Hexagonal Ni2Cu2InGa from first principles

The starting structure is that of Ni2In (P6_3/mmc), with half of the In replaced by Ga and half of the Ni replaced by Cu in one ordered arrangement.

How was it computed?
Structure relaxed by PBE in the program Quantum ESPRESSO. Relaxed separately: the machine-learned potential MACE-MPA-0.

Computing times, on virtual CPUs of a shared server
Method | k-points | One run
PBE (Quantum ESPRESSO) | 11×11×7 | 2.4 min on 6 CPUs
revTPSS (VASP) | 11×11×7 | not given
MACE-MPA-0 | n/a | under 1 s on 1 CPU
One run is the wall time to compute the 6-atom cell from scratch, at fixed geometry with those k-points, plus any analysis of its bands, orbitals and charges, which differs between methods.

A machine-learned potential finds that this structure, once disturbed, distorts and gains at least 41 meV per atom. The density of states is a broadened average over interpolated bands, and can be 20% or more from the value at the Fermi level itself. The properties listed below are for a state with no moment on Ni.

Where are the atoms?
Hexagonal, P-6m2 (No. 187), with a = 4.232 Å, c = 5.250 Å
Ni 2g (0, 0, 0.259)
Cu 1f (2/3, 1/3, 1/2), 1c (1/3, 2/3, 0)
Ga 1d (1/3, 2/3, 1/2)
In 1e (2/3, 1/3, 0)

What is known of its stability?
At 0 K, MACE-MPA-0 finds it unstable, with imaginary vibration at the zone centre (down to 55i cm⁻¹).

What does the calculation predict?
Property | Method and value
Formation energy (eV/atom) | PBE gives −0.044, MACE-MPA-0 gives −0.057
Volume per atom (Å³) | PBE gives 13.57, MACE-MPA-0 gives 13.67
Bulk modulus (GPa) | MACE-MPA-0 gives 134
Density of states at E_F (states/eV per atom) | PBE gives 0.50

It has no band gap in PBE.